Relaxed structures: Ta3Ru

Films of Ta3Ru with (110) faces were cut to different thicknesses. Each has the bulk's composition, and bare surfaces. The in-plane lattice was held at the bulk's, and all atoms relaxed.

The (110) surface of Ta3Ru (Fm-3m), 4.5 Å film, relaxed in r2SCAN:
8
Lattice="4.5464 0 0 0 6.4296 0 0 0 15.26" pbc="T T F"
Ta 2.273 3.215 6.412
Ta 0 1.538 6.578
Ta 0 4.891 6.578
Ru 2.273 0 6.745
Ru 0 3.215 8.515
Ta 2.273 1.676 8.682
Ta 2.273 4.753 8.682
Ta 0 0 8.848

The (110) surface of Ta3Ru (Fm-3m), 4.5 Å film, relaxed in PBEsol:
8
Lattice="4.5199 0 0 0 6.3921 0 0 0 15.26" pbc="T T F"
Ta 2.26 3.196 6.442
Ta 0 1.531 6.583
Ta 0 4.861 6.583
Ru 2.26 0 6.731
Ru 0 3.196 8.529
Ta 2.26 1.665 8.677
Ta 2.26 4.727 8.677
Ta 0 0 8.818

The (110) surface of Ta3Ru (Fm-3m), 6.8 Å film, relaxed in r2SCAN:
12
Lattice="4.5464 0 0 0 6.4296 0 0 0 17.5199" pbc="T T F"
Ta 2.273 3.215 6.414
Ta 0 1.579 6.532
Ta 0 4.851 6.532
Ru 2.273 0 6.696
Ta 0 0 8.76
Ta 2.273 1.647 8.76
Ru 0 3.215 8.76
Ta 2.273 4.783 8.76
Ru 2.273 0 10.824
Ta 0 1.579 10.988
Ta 0 4.851 10.988
Ta 2.273 3.215 11.106

The (110) surface of Ta3Ru (Fm-3m), 6.8 Å film, relaxed in PBEsol:
12
Lattice="4.5199 0 0 0 6.3921 0 0 0 17.5199" pbc="T T F"
Ta 2.26 3.196 6.439
Ta 0 1.572 6.547
Ta 0 4.82 6.547
Ru 2.26 0 6.7
Ta 0 0 8.76
Ta 2.26 1.639 8.76
Ru 0 3.196 8.76
Ta 2.26 4.753 8.76
Ru 2.26 0 10.82
Ta 0 1.572 10.973
Ta 0 4.82 10.973
Ta 2.26 3.196 11.08

The (110) surface of Ta3Ru (Fm-3m), 9.0 Å film, relaxed in r2SCAN:
16
Lattice="4.5464 0 0 0 6.4296 0 0 0 19.7799" pbc="T T F"
Ta 2.273 3.215 6.38
Ta 0 1.58 6.542
Ta 0 4.85 6.542
Ru 2.273 0 6.663
Ta 2.273 1.628 8.723
Ru 0 3.215 8.704
Ta 2.273 4.801 8.723
Ta 0 0 8.781
Ta 2.273 3.215 10.999
Ru 2.273 0 11.076
Ta 0 1.586 11.056
Ta 0 4.843 11.056
Ru 0 3.215 13.117
Ta 2.273 1.635 13.238
Ta 2.273 4.795 13.238
Ta 0 0 13.4

The (110) surface of Ta3Ru (Fm-3m), 9.0 Å film, relaxed in PBEsol:
16
Lattice="4.5199 0 0 0 6.3921 0 0 0 19.7799" pbc="T T F"
Ta 2.26 3.196 6.428
Ta 0 1.574 6.561
Ta 0 4.818 6.561
Ru 2.26 0 6.671
Ta 2.26 1.621 8.731
Ru 0 3.196 8.726
Ta 2.26 4.771 8.731
Ta 0 0 8.78
Ta 0 1.575 11.048
Ta 2.26 3.196 11
Ta 0 4.817 11.048
Ru 2.26 0 11.054
Ru 0 3.196 13.109
Ta 2.26 1.622 13.219
Ta 2.26 4.77 13.219
Ta 0 0 13.352
